Relaxed structures: Al

In pure Al, one Al atom in 48 was replaced by Nb or Ir. All runs used one cell of 48 atoms, in which the atoms and the lattice relaxed.

Al (Immm), relaxed in PBEsol:
{"group": "Immm", "cell": {"a": 2.826, "b": 2.842, "c": 4.026}, "sites": [["Al", "2a", 0, 0, 0]]}

Al (Immm), relaxed in r2SCAN:
{"group": "Immm", "cell": {"a": 2.817, "b": 2.826, "c": 3.997}, "sites": [["Al", "2a", 0, 0, 0]]}

Al (Immm), relaxed in HSE06:
{"group": "Immm", "cell": {"a": 2.825, "b": 2.85, "c": 4.04}, "sites": [["Al", "2a", 0, 0, 0]]}

Nb substituting for Al in Al (Immm), 1 in 48, relaxed in PBEsol:
{"group": "Fmmm", "cell": {"a": 11.356, "b": 15.951, "c": 17.156}, "sites": [["Al", "4b", 0, 0, 0.5], ["Al", "8e", 0.25, 0.25, 0], ["Al", "8g", 0.2471, 0, 0], ["Al", "8h", 0, 0.2456, 0.5], ["Al", "8i", 0, 0, 0.1635], ["Al", "8i", 0, 0, 0.3317], ["Al", "16j", 0.25, 0.25, 0.1664], ["Al", "16m", 0, 0.2488, 0.3344], ["Al", "16n", 0.2489, 0, 0.3327], ["Al", "32p", 0.1233, 0.1248, 0.0822], ["Al", "32p", 0.1245, 0.1249, 0.2482], ["Al", "32p", 0.1264, 0.1234, 0.4165], ["Nb", "4a", 0, 0, 0]]}

Nb substituting for Al in Al (Immm), 1 in 48, relaxed in r2SCAN:
{"group": "Fmmm", "cell": {"a": 11.296, "b": 15.964, "c": 17.0}, "sites": [["Al", "4b", 0, 0, 0.5], ["Al", "8e", 0.25, 0.25, 0], ["Al", "8g", 0.2482, 0, 0], ["Al", "8h", 0, 0.2462, 0.5], ["Al", "8i", 0, 0, 0.1643], ["Al", "8i", 0, 0, 0.332], ["Al", "16j", 0.25, 0.25, 0.1666], ["Al", "16m", 0, 0.2491, 0.3342], ["Al", "16n", 0.2494, 0, 0.3328], ["Al", "32p", 0.1237, 0.125, 0.0825], ["Al", "32p", 0.1247, 0.1249, 0.2485], ["Al", "32p", 0.126, 0.1236, 0.4163], ["Nb", "4a", 0, 0, 0]]}

Nb substituting for Al in Al (Immm), 1 in 48, relaxed in HSE06:
{"group": "Fmmm", "cell": {"a": 11.356, "b": 16.055, "c": 17.152}, "sites": [["Al", "4b", 0, 0, 0.5], ["Al", "8e", 0.25, 0.25, 0], ["Al", "8g", 0.247, 0, 0], ["Al", "8h", 0, 0.2449, 0.5], ["Al", "8i", 0, 0, 0.163], ["Al", "8i", 0, 0, 0.3314], ["Al", "16j", 0.25, 0.25, 0.1663], ["Al", "16m", 0, 0.2488, 0.3346], ["Al", "16n", 0.2488, 0, 0.3326], ["Al", "32p", 0.1231, 0.1245, 0.082], ["Al", "32p", 0.1246, 0.1249, 0.2477], ["Al", "32p", 0.1265, 0.1231, 0.4163], ["Nb", "4a", 0, 0, 0]]}

Ir substituting for Al in Al (Immm), 1 in 48, relaxed in PBEsol:
{"group": "Fmmm", "cell": {"a": 11.347, "b": 15.82, "c": 17.097}, "sites": [["Al", "4b", 0, 0, 0.5], ["Al", "8e", 0.25, 0.25, 0], ["Al", "8g", 0.244, 0, 0], ["Al", "8h", 0, 0.2472, 0.5], ["Al", "8i", 0, 0, 0.1623], ["Al", "8i", 0, 0, 0.3336], ["Al", "16j", 0.25, 0.25, 0.1661], ["Al", "16m", 0, 0.2499, 0.3351], ["Al", "16n", 0.2493, 0, 0.3323], ["Al", "32p", 0.1218, 0.1224, 0.0807], ["Al", "32p", 0.124, 0.125, 0.2478], ["Al", "32p", 0.128, 0.1241, 0.4173], ["Ir", "4a", 0, 0, 0]]}

Ir substituting for Al in Al (Immm), 1 in 48, relaxed in r2SCAN:
{"group": "Fmmm", "cell": {"a": 11.296, "b": 15.782, "c": 16.981}, "sites": [["Al", "4b", 0, 0, 0.5], ["Al", "8e", 0.25, 0.25, 0], ["Al", "8g", 0.2445, 0, 0], ["Al", "8h", 0, 0.2472, 0.5], ["Al", "8i", 0, 0, 0.1625], ["Al", "8i", 0, 0, 0.3334], ["Al", "16j", 0.25, 0.25, 0.1662], ["Al", "16m", 0, 0.2499, 0.3348], ["Al", "16n", 0.2493, 0, 0.3324], ["Al", "32p", 0.1221, 0.1228, 0.0809], ["Al", "32p", 0.1241, 0.1248, 0.248], ["Al", "32p", 0.1278, 0.1242, 0.4171], ["Ir", "4a", 0, 0, 0]]}

Ir substituting for Al in Al (Immm), 1 in 48, relaxed in HSE06:
{"group": "Fmmm", "cell": {"a": 11.358, "b": 15.841, "c": 17.155}, "sites": [["Al", "4b", 0, 0, 0.5], ["Al", "8e", 0.25, 0.25, 0], ["Al", "8g", 0.2437, 0, 0], ["Al", "8h", 0, 0.2472, 0.5], ["Al", "8i", 0, 0, 0.1618], ["Al", "8i", 0, 0, 0.3338], ["Al", "16j", 0.25, 0.25, 0.1662], ["Al", "16m", 0, 0.25, 0.1647], ["Al", "16n", 0.2492, 0, 0.3322], ["Al", "32p", 0.1216, 0.1222, 0.0804], ["Al", "32p", 0.1237, 0.125, 0.2475], ["Al", "32p", 0.1283, 0.1242, 0.4173], ["Ir", "4a", 0, 0, 0]]}
